Relaxed structures: Sc2SnAs

In Sc2SnAs, every As atom was replaced by P or Sb. Each began in the structure of Sc2SnAs, and the atoms and the lattice relaxed within its symmetry.

Sc2SnAs (R-3m), relaxed in LDA (GPAW):
{"group": "R-3m", "cell": {"a": 3.676, "c": 21.764}, "sites": [["As", "3b", 0, 0, 0.5], ["Sc", "6c", 0, 0, 0.2369], ["Sn", "3a", 0, 0, 0]]}

Sc2SnAs (R-3m), relaxed in mBEEF (VASP):
{"group": "R-3m", "cell": {"a": 3.785, "c": 21.897}, "sites": [["As", "3b", 0, 0, 0.5], ["Sc", "6c", 0, 0, 0.2382], ["Sn", "3a", 0, 0, 0]]}

Sc2SnAs (R-3m), relaxed in HSE06 (our DFT code):
{"group": "R-3m", "cell": {"a": 3.772, "c": 22.015}, "sites": [["As", "3b", 0, 0, 0.5], ["Sc", "6c", 0, 0, 0.2373], ["Sn", "3a", 0, 0, 0]]}

Sc2SnAs (R-3m), relaxed in HISS (our DFT code):
{"group": "R-3m", "cell": {"a": 3.777, "c": 21.897}, "sites": [["As", "3b", 0, 0, 0.5], ["Sc", "6c", 0, 0, 0.2375], ["Sn", "3a", 0, 0, 0]]}

Sc2SnP (R-3m), relaxed in PBEsol (our DFT code):
{"group": "R-3m", "cell": {"a": 3.622, "c": 22.147}, "sites": [["P", "3b", 0, 0, 0.5], ["Sc", "6c", 0, 0, 0.2325], ["Sn", "3a", 0, 0, 0]]}

Sc2SnP (R-3m), relaxed in LDA (GPAW):
{"group": "R-3m", "cell": {"a": 3.587, "c": 21.859}, "sites": [["P", "3b", 0, 0, 0.5], ["Sc", "6c", 0, 0, 0.233], ["Sn", "3a", 0, 0, 0]]}

Sc2SnP (R-3m), relaxed in mBEEF (VASP):
{"group": "R-3m", "cell": {"a": 3.684, "c": 22.082}, "sites": [["P", "3b", 0, 0, 0.5], ["Sc", "6c", 0, 0, 0.2343], ["Sn", "3a", 0, 0, 0]]}

Sc2SnP (R-3m), relaxed in HSE06 (our DFT code):
{"group": "R-3m", "cell": {"a": 3.667, "c": 22.201}, "sites": [["P", "3b", 0, 0, 0.5], ["Sc", "6c", 0, 0, 0.2327], ["Sn", "3a", 0, 0, 0]]}

Sc2SnP (R-3m), relaxed in HISS (our DFT code):
{"group": "R-3m", "cell": {"a": 3.672, "c": 22.056}, "sites": [["P", "3b", 0, 0, 0.5], ["Sc", "6c", 0, 0, 0.2331], ["Sn", "3a", 0, 0, 0]]}

Sc2SnSb (R-3m), relaxed in PBEsol (our DFT code):
{"group": "R-3m", "cell": {"a": 3.92, "c": 22.036}, "sites": [["Sb", "3b", 0, 0, 0.5], ["Sc", "6c", 0, 0, 0.2461], ["Sn", "3a", 0, 0, 0]]}

Sc2SnSb (R-3m), relaxed in LDA (GPAW):
{"group": "R-3m", "cell": {"a": 3.883, "c": 21.661}, "sites": [["Sb", "3b", 0, 0, 0.5], ["Sc", "6c", 0, 0, 0.2463], ["Sn", "3a", 0, 0, 0]]}

Sc2SnSb (R-3m), relaxed in mBEEF (VASP):
{"group": "R-3m", "cell": {"a": 3.965, "c": 22.084}, "sites": [["Sb", "3b", 0, 0, 0.5], ["Sc", "6c", 0, 0, 0.2467], ["Sn", "3a", 0, 0, 0]]}

Sc2SnSb (R-3m), relaxed in HSE06 (our DFT code):
{"group": "R-3m", "cell": {"a": 3.987, "c": 22.052}, "sites": [["Sb", "3b", 0, 0, 0.5], ["Sc", "6c", 0, 0, 0.246], ["Sn", "3a", 0, 0, 0]]}

Sc2SnSb (R-3m), relaxed in HISS (our DFT code):
{"group": "R-3m", "cell": {"a": 3.99, "c": 22.022}, "sites": [["Sb", "3b", 0, 0, 0.5], ["Sc", "6c", 0, 0, 0.246], ["Sn", "3a", 0, 0, 0]]}

Sc2SnSb (R-3m), held on the lattice of Sc2SnAs, relaxed in r2SCAN (our DFT code):
{"group": "R-3m", "cell": {"a": 3.788, "c": 21.944}, "sites": [["Sb", "3b", 0, 0, 0.5], ["Sc", "6c", 0, 0, 0.2467], ["Sn", "3a", 0, 0, 0]]}

Sc2SnSb (R-3m), held on the lattice of Sc2SnAs, relaxed in PBEsol (our DFT code):
{"group": "R-3m", "cell": {"a": 3.712, "c": 22.079}, "sites": [["Sb", "3b", 0, 0, 0.5], ["Sc", "6c", 0, 0, 0.2465], ["Sn", "3a", 0, 0, 0]]}

Sc2SnSb (R-3m), held on the lattice of Sc2SnAs, relaxed in LDA (GPAW):
{"group": "R-3m", "cell": {"a": 3.676, "c": 21.76}, "sites": [["Sb", "3b", 0, 0, 0.5], ["Sc", "6c", 0, 0, 0.2468], ["Sn", "3a", 0, 0, 0]]}

Sc2SnSb (R-3m), held on the lattice of Sc2SnAs, relaxed in mBEEF (VASP):
{"group": "R-3m", "cell": {"a": 3.784, "c": 21.903}, "sites": [["Sb", "3b", 0, 0, 0.5], ["Sc", "6c", 0, 0, 0.2471], ["Sn", "3a", 0, 0, 0]]}

Sc2SnSb (R-3m), held on the lattice of Sc2SnAs, relaxed in HSE06 (our DFT code):
{"group": "R-3m", "cell": {"a": 3.772, "c": 22.012}, "sites": [["Sb", "3b", 0, 0, 0.5], ["Sc", "6c", 0, 0, 0.2463], ["Sn", "3a", 0, 0, 0]]}

Sc2SnSb (R-3m), held on the lattice of Sc2SnAs, relaxed in HISS (our DFT code):
{"group": "R-3m", "cell": {"a": 3.777, "c": 21.894}, "sites": [["Sb", "3b", 0, 0, 0.5], ["Sc", "6c", 0, 0, 0.2463], ["Sn", "3a", 0, 0, 0]]}
